Relaxed structures: HfTiPt2Se8

One point defect at a time was put into HfTiPt2Se8: Se vacancy (site 2 of 4); Pt vacancy (site 1 of 2). The perfect cell has 24 atoms. Its lattice was held, and the atoms relaxed.

HfTiPt2Se8 (P2/m), relaxed in r2SCAN+D3(BJ) (VASP):
{"group": "P2/m", "cell": {"a": 6.378, "b": 3.684, "c": 11.524, "beta": 90.06}, "sites": [["Hf", "1h", 0.5, 0.5, 0.5], ["Pt", "1a", 0, 0, 0], ["Pt", "1e", 0.5, 0.5, 0], ["Se", "2m", 0.325, 0, 0.6337], ["Se", "2m", 0.3334, 0, 0.1147], ["Se", "2n", 0.1579, 0.5, 0.3694], ["Se", "2n", 0.1663, 0.5, 0.8855], ["Ti", "1c", 0, 0, 0.5]]}

HfTiPt2Se8 (P2/m), relaxed in rev-vdW-DF2 (VASP):
{"group": "P2/m", "cell": {"a": 6.409, "b": 3.701, "c": 11.286, "beta": 90.08}, "sites": [["Hf", "1h", 0.5, 0.5, 0.5], ["Pt", "1a", 0, 0, 0], ["Pt", "1e", 0.5, 0.5, 0], ["Se", "2m", 0.3249, 0, 0.6381], ["Se", "2m", 0.3334, 0, 0.1184], ["Se", "2n", 0.1577, 0.5, 0.3654], ["Se", "2n", 0.1661, 0.5, 0.8819], ["Ti", "1c", 0, 0, 0.5]]}

HfTiPt2Se8 (P2/m), relaxed in vdW-DF-cx (SIESTA):
{"group": "P2/m", "cell": {"a": 6.387, "b": 3.689, "c": 11.388, "beta": 90.04}, "sites": [["Hf", "1h", 0.5, 0.5, 0.5], ["Pt", "1a", 0, 0, 0], ["Pt", "1e", 0.5, 0.5, 0], ["Se", "2m", 0.3254, 0, 0.6375], ["Se", "2m", 0.3333, 0, 0.1204], ["Se", "2n", 0.1585, 0.5, 0.3656], ["Se", "2n", 0.1663, 0.5, 0.8799], ["Ti", "1c", 0, 0, 0.5]]}

A neutral Se vacancy (site 2 of 4) in HfTiPt2Se8 (P2/m), 24-atom cell, relaxed in r2SCAN+D3(BJ) (VASP):
23
Lattice="-6.378 3.6836 -0.0032 6.378 3.6836 0.0032 -0.0053 3.6836 -11.5241" pbc="T T T"
Se -2.125 7.371 -10.21
Se 4.254 7.363 -10.207
Se 1.056 9.209 -10.211
Se 2.065 3.698 -7.298
Se -1.009 5.525 -7.273
Se 2.065 7.353 -7.298
Se 5.352 5.525 -7.246
Ti -0.003 3.676 -5.764
Hf -3.189 5.525 -5.774
Ti -0.003 7.375 -5.764
Hf 3.172 5.525 -5.734
Se -5.372 5.525 -4.266
Se -2.077 3.696 -4.208
Se 0.99 5.525 -4.231
Se -2.077 7.355 -4.208
Se -1.034 1.842 -1.301
Se -4.258 3.703 -1.307
Se 2.12 3.664 -1.304
Se -1.055 5.525 -1.334
Pt -3.184 1.842 -0.011
Pt -0.003 3.697 -0.043
Pt -3.168 5.525 -0.045
Pt -0.003 7.354 -0.043

A neutral Se vacancy (site 2 of 4) in HfTiPt2Se8 (P2/m), 24-atom cell, relaxed in rev-vdW-DF2 (VASP):
23
Lattice="-6.4093 3.701 -0.0043 6.4093 3.701 0.0043 -0.0074 3.701 -11.2865" pbc="T T T"
Se -2.136 7.408 -9.963
Se 4.274 7.396 -9.958
Se 1.058 9.252 -9.962
Se 2.075 3.716 -7.188
Se -1.015 5.551 -7.165
Se 2.075 7.387 -7.188
Se 5.375 5.551 -7.136
Ti -0.005 3.691 -5.646
Hf -3.205 5.551 -5.65
Hf 3.182 5.551 -5.61
Ti -0.005 7.412 -5.646
Se -2.083 3.714 -4.069
Se -5.403 5.551 -4.131
Se 0.987 5.551 -4.094
Se -2.083 7.389 -4.069
Se -1.041 1.85 -1.314
Se -4.278 3.717 -1.323
Se 2.131 3.685 -1.319
Se -1.059 5.551 -1.349
Pt -3.2 1.85 -0.011
Pt 0.001 3.709 -0.041
Pt -3.19 5.551 -0.046
Pt 0.001 7.394 -0.041

A neutral Se vacancy (site 2 of 4) in HfTiPt2Se8 (P2/m), 24-atom cell, relaxed in vdW-DF-cx (SIESTA):
23
Lattice="-6.3865 3.6891 -0.0022 6.3865 3.6891 0.0022 -0.0035 3.6891 -11.3878" pbc="T T T"
Se -2.127 7.381 -10.028
Se 4.26 7.376 -10.026
Se 1.061 9.223 -10.029
Se 2.074 3.705 -7.244
Se -1.012 5.534 -7.224
Se 5.355 5.534 -7.197
Se 2.074 7.363 -7.244
Ti -0.003 3.681 -5.694
Hf -3.192 5.534 -5.698
Hf 3.175 5.534 -5.659
Ti -0.003 7.386 -5.694
Se -5.376 5.534 -4.168
Se -2.077 3.702 -4.11
Se 0.992 5.534 -4.133
Se -2.077 7.365 -4.11
Se -1.038 1.845 -1.357
Se -4.263 3.705 -1.364
Se 2.124 3.673 -1.362
Se -1.057 5.534 -1.374
Pt 0.008 3.684 -0.034
Pt -3.195 5.534 -0.036
Pt 3.198 5.534 -0.016
Pt 0.008 7.383 -0.034

A neutral Pt vacancy (site 1 of 2) in HfTiPt2Se8 (P2/m), 24-atom cell, relaxed in r2SCAN+D3(BJ) (VASP):
{"group": "C2/m", "cell": {"a": 12.756, "b": 7.367, "c": 13.166, "beta": 118.92}, "sites": [["Hf", "4h", 0, 0.252, 0.5], ["Pt", "2b", 0, 0.5, 0], ["Pt", "4e", 0.25, 0.25, 0], ["Se", "4i", 0.1096, 0.5, 0.8835], ["Se", "4i", 0.1404, 0, 0.8616], ["Se", "4i", 0.1529, 0, 0.6306], ["Se", "4i", 0.1561, 0.5, 0.636], ["Se", "8j", 0.1056, 0.2494, 0.3693], ["Se", "8j", 0.1071, 0.2123, 0.0819], ["Ti", "4i", 0.2467, 0.5, 0.4954]]}

A neutral Pt vacancy (site 1 of 2) in HfTiPt2Se8 (P2/m), 24-atom cell, relaxed in rev-vdW-DF2 (VASP):
{"group": "C2/m", "cell": {"a": 12.819, "b": 7.402, "c": 12.972, "beta": 119.53}, "sites": [["Hf", "4h", 0, 0.2515, 0.5], ["Pt", "2b", 0, 0.5, 0], ["Pt", "4e", 0.25, 0.25, 0], ["Se", "4i", 0.1071, 0.5, 0.88], ["Se", "4i", 0.1348, 0, 0.8606], ["Se", "4i", 0.1544, 0, 0.6356], ["Se", "4i", 0.1591, 0.5, 0.6399], ["Se", "8j", 0.1038, 0.2489, 0.3656], ["Se", "8j", 0.1101, 0.2115, 0.0866], ["Ti", "4i", 0.2443, 0.5, 0.4938]]}

A neutral Pt vacancy (site 1 of 2) in HfTiPt2Se8 (P2/m), 24-atom cell, relaxed in vdW-DF-cx (SIESTA):
{"group": "C2/m", "cell": {"a": 12.773, "b": 7.378, "c": 13.053, "beta": 119.26}, "sites": [["Hf", "4h", 0, 0.2511, 0.5], ["Pt", "2b", 0, 0.5, 0], ["Pt", "4e", 0.25, 0.25, 0], ["Se", "4i", 0.1058, 0.5, 0.8781], ["Se", "4i", 0.1335, 0, 0.8597], ["Se", "4i", 0.1545, 0, 0.6352], ["Se", "4i", 0.1581, 0.5, 0.6394], ["Se", "8j", 0.1037, 0.2491, 0.3658], ["Se", "8j", 0.1118, 0.2109, 0.0894], ["Ti", "4i", 0.2454, 0.5, 0.4952]]}
